Crystal record: PbAuOF (P4/nmm)

This crystal was derived from BaCuOF (P4/nmm; itself made from BaCuSF by substitution) by replacing Ba by Pb, then replacing Cu by Au.

VASP relaxed the cell in PBE, with PBE PAW potentials (O, F, Au, Pb_d), a 520 eV cutoff, Gaussian smearing of 0.1 eV. A copy was also relaxed with the machine-learned potential SevenNet-l3i5.

Computing times, on virtual CPUs of a shared server
Method | k-points | One run
PBE (VASP) | 10×10×5 | 3.3 min on 4 CPUs
SevenNet-l3i5 | n/a | under 1 s on 1 CPU
One run is the wall time to compute the 8-atom cell from scratch, at fixed geometry with those k-points, plus any analysis of its bands, orbitals and charges, which differs between methods.

A machine-learned potential finds that this structure, once disturbed, distorts and gains at least 262 meV per atom. The density of states is a broadened average over interpolated bands, and can be 20% or more from the value at the Fermi level itself. The orbitals' densities at the program's own Fermi level add up to more than the PBE density of states. Two such values in three are over 10% too low, and some by half.

Tetragonal, P4/nmm (No. 129, origin choice 1), with a = 3.808 Å, c = 8.978 Å
O 2c (0, 1/2, 0.291)
F 2a (0, 0, 0)
Au 2b (0, 0, 1/2)
Pb 2c (1/2, 0, 0.182)

Method | Formation energy (eV/atom) | Volume per atom (Å³) | Density of states at E_F (states/eV per atom)
PBE | −0.791 | 16.27 | 0.16
SevenNet-l3i5 | −0.836 | 16.31 | n/a

It has no band gap in PBE, and the states at the Fermi level are mainly O p and Au d.

At 0 K, SevenNet-l3i5 finds it unstable, with imaginary vibration at the zone centre (down to 229i cm⁻¹).